Crystal record: AgMnOsO4 (P4122)

The starting structure is that of LiZnNbO4 (P4122), with Zn replaced by Mn, Li replaced by Ag, and Nb replaced by Os.

VASP relaxed the atoms and the lattice in PBE+U, with PBE PAW potentials (O, Mn_pv, Ag, Os), a 520 eV cutoff, Gaussian smearing of 0.05 eV, U = 3.9 eV on Mn d and 4×4×3 k-points along the computed cell's own vectors. r2SCAN was run once at that geometry, with no U, from the same starting spins. The spins are collinear and spin–orbit coupling is left out, so no moment has an orbital part. An atom's moment is the part within a sphere round it, so the atoms' moments needn't add up to the cell's. In a test, such moments on V to Ni lay typically 0.2 to 0.4 μB from measured ordered moments. In a test, a search of spin orders like the one below ended with antiparallel spins for three in four known antiferromagnets, and with parallel ones for seven in eight ferromagnets.

Computing times, on virtual CPUs of a shared server
Method | k-points | Work | Runs | Total CPU time
PBE+U (VASP) | 4×4×3 | 1 cell of 28 atoms, relaxed | 28 | 59 h
r2SCAN (VASP) | 4×4×3 | 1 cell of 28 atoms, fixed geometry | 1 | 72 min
A total includes any relaxation, mostly from another method's geometry, and further runs for band edges, spin states, other properties or references, whose cells and meshes can differ.

In a metal, r2SCAN tends to overstate moments. The PBE+U formation energy is against the pure elements, each relaxed by the same method but with no U on Mn. It includes the fitted corrections of Wang et al. (2021) that the Materials Project uses: −0.687 eV for each O and −1.668 eV for each Mn. In a test on known compounds, such values lay typically 0.05 eV per atom from measured enthalpies, and over 0.18 in one case of ten. It doesn't show whether the crystal is stable against other compounds.

The crystal is tetragonal (P4122). Its 28-atom cell in JSON:
{"lattice_angstrom": [[6.5532, 0.0, 0.0], [0.0, 6.5532, 0.0], [0.0, 0.0, 8.5237]], "species": ["O", "O", "O", "O", "O", "O", "O", "O", "O", "O", "O", "O", "O", "O", "O", "O", "Mn", "Mn", "Mn", "Mn", "Ag", "Ag", "Ag", "Ag", "Os", "Os", "Os", "Os"], "fractional": [[0.3019, 0.9653, 0.9629], [0.0347, 0.3019, 0.2129], [0.9653, 0.6981, 0.7129], [0.3019, 0.0347, 0.5371], [0.6981, 0.9653, 0.0371], [0.6981, 0.0347, 0.4629], [0.9653, 0.3019, 0.7871], [0.0347, 0.6981, 0.2871], [0.2848, 0.5215, 0.0143], [0.4785, 0.2848, 0.2643], [0.5215, 0.7152, 0.7643], [0.2848, 0.4785, 0.4857], [0.7152, 0.5215, 0.9857], [0.7152, 0.4785, 0.5143], [0.5215, 0.2848, 0.7357], [0.4785, 0.7152, 0.2357], [0.2574, 0.2574, 0.875], [0.7426, 0.2574, 0.125], [0.2574, 0.7426, 0.625], [0.7426, 0.7426, 0.375], [0.0, 0.1946, 0.5], [0.8054, 0.0, 0.75], [0.1946, 0.0, 0.25], [0.0, 0.8054, 0.0], [0.5, 0.2476, 0.5], [0.7524, 0.5, 0.75], [0.2476, 0.5, 0.25], [0.5, 0.7524, 0.0]]}

Spin moments in μB, in the same order of atoms:
PBE+U: −0.19 −0.19 −0.19 −0.19 −0.19 −0.19 −0.19 −0.19 −0.10 −0.10 −0.10 −0.10 −0.10 −0.10 −0.10 −0.10 4.51 4.51 4.51 4.51 −0.08 −0.08 −0.08 −0.08 −1.87 −1.87 −1.87 −1.87
r2SCAN: 0.06 0.06 0.06 0.06 0.06 0.06 0.06 0.06 0.05 0.05 0.05 0.05 0.05 0.05 0.05 0.05 4.40 4.40 4.40 4.40 0.02 0.02 0.02 0.02 0.66 0.66 0.66 0.66

Property | Method and value
Net spin moment of the 28-atom cell | PBE+U gives 8.02 μB, r2SCAN gives 22.37 μB
Formation energy | PBE+U gives −1.247 eV/atom
Volume | PBE+U gives 13.07 Å³ per atom

In PBE+U the state given has antiparallel spins that don't cancel, and no gap or one of under 0.1 eV. Its spins started with sizes of 5 μB on Mn and 1 μB on Os. The crystal was first relaxed from a start with parallel spins, and two other patterns of signs were then tried at that geometry. The first state is the one given. The nearest other had antiparallel spins that cancel, and lay 30 meV per atom of Mn or Os above it. An order that wasn't tried may lie lower. The relaxation kept the symmetry of the atoms and their starting spins. Any distortions of under 0.02 Å were then averaged out. r2SCAN reached another spin state than PBE+U did.